Relaxed structures: PbCd5Se5Te

In PbCd5Se5Te, a fraction x of the Se atoms was replaced by S. Every composition used one cell of 12 atoms with 5 of these sites, and the atoms and the lattice relaxed.

PbCd5Se5Te (Cm), relaxed in PBE (CP2K):
{"group": "Cm", "cell": {"a": 15.271, "b": 4.498, "c": 12.879, "beta": 117.88}, "sites": [["Cd", "2a", 0.0115, 0, 0.5007], ["Cd", "2a", 0.1547, 0.5, 0.8427], ["Cd", "2a", 0.1701, 0.5, 0.3343], ["Cd", "2a", 0.3472, 0, 0.1693], ["Cd", "2a", 0.486, 0.5, 0.9918], ["Pb", "2a", 0.3181, 0, 0.653], ["Se", "2a", 0.0141, 0.5, 0.3808], ["Se", "2a", 0.1523, 0, 0.7267], ["Se", "2a", 0.3339, 0.5, 0.0434], ["Se", "2a", 0.3471, 0.5, 0.5278], ["Se", "2a", 0.4935, 0, 0.8785], ["Te", "2a", 0.1715, 0, 0.2011]]}

PbCd5Se3S2Te (Cm), relaxed in PBE (CP2K):
{"group": "Cm", "cell": {"a": 15.009, "b": 4.408, "c": 12.524, "beta": 114.82}, "sites": [["Cd", "2a", 0.0026, 0, 0.9958], ["Cd", "2a", 0.1581, 0.5, 0.3399], ["Cd", "2a", 0.1593, 0.5, 0.838], ["Cd", "2a", 0.3491, 0, 0.1662], ["Cd", "2a", 0.4955, 0.5, 0.4858], ["Pb", "2a", 0.335, 0, 0.6814], ["S", "2a", 0.0134, 0.5, 0.8933], ["S", "2a", 0.4995, 0, 0.3728], ["Se", "2a", 0.1426, 0, 0.7056], ["Se", "2a", 0.3332, 0.5, 0.5285], ["Se", "2a", 0.3374, 0.5, 0.0338], ["Te", "2a", 0.1743, 0, 0.2089]]}

PbCd5Se2S3Te (Cm), relaxed in PBE (CP2K):
{"group": "Cm", "cell": {"a": 14.904, "b": 4.38, "c": 12.493, "beta": 115.53}, "sites": [["Cd", "2a", 0.0003, 0, 0.4864], ["Cd", "2a", 0.161, 0.5, 0.3371], ["Cd", "2a", 0.162, 0.5, 0.848], ["Cd", "2a", 0.3488, 0, 0.1601], ["Cd", "2a", 0.4925, 0.5, 0.9947], ["Pb", "2a", 0.3332, 0, 0.6782], ["S", "2a", 0.0019, 0.5, 0.3702], ["S", "2a", 0.0088, 0.5, 0.8937], ["S", "2a", 0.3366, 0.5, 0.0375], ["Se", "2a", 0.1438, 0, 0.7136], ["Se", "2a", 0.3374, 0.5, 0.5275], ["Te", "2a", 0.1736, 0, 0.203]]}

PbCd5SeS4Te (Cm), relaxed in PBE (CP2K):
{"group": "Cm", "cell": {"a": 14.73, "b": 4.379, "c": 12.484, "beta": 116.43}, "sites": [["Cd", "2a", 0.1602, 0.5, 0.8494], ["Cd", "2a", 0.1668, 0.5, 0.3414], ["Cd", "2a", 0.3512, 0, 0.165], ["Cd", "2a", 0.4877, 0.5, 0.9905], ["Cd", "2a", 0.4997, 0.5, 0.4903], ["Pb", "2a", 0.3295, 0, 0.6615], ["S", "2a", 0.0006, 0.5, 0.8862], ["S", "2a", 0.0066, 0.5, 0.3768], ["S", "2a", 0.3361, 0.5, 0.0419], ["S", "2a", 0.3405, 0.5, 0.5255], ["Se", "2a", 0.1487, 0, 0.7184], ["Te", "2a", 0.1724, 0, 0.203]]}

PbCd5S5Te (Cm), relaxed in PBE (CP2K):
{"group": "Cm", "cell": {"a": 14.771, "b": 4.34, "c": 12.406, "beta": 118.41}, "sites": [["Cd", "2a", 0.0118, 0, 0.504], ["Cd", "2a", 0.1535, 0.5, 0.8434], ["Cd", "2a", 0.1711, 0.5, 0.3415], ["Cd", "2a", 0.3548, 0, 0.1689], ["Cd", "2a", 0.48, 0.5, 0.9821], ["Pb", "2a", 0.3138, 0, 0.6487], ["S", "2a", 0.0164, 0.5, 0.3859], ["S", "2a", 0.151, 0, 0.7308], ["S", "2a", 0.3354, 0.5, 0.0423], ["S", "2a", 0.3501, 0.5, 0.5315], ["S", "2a", 0.4895, 0, 0.8722], ["Te", "2a", 0.1727, 0, 0.1986]]}
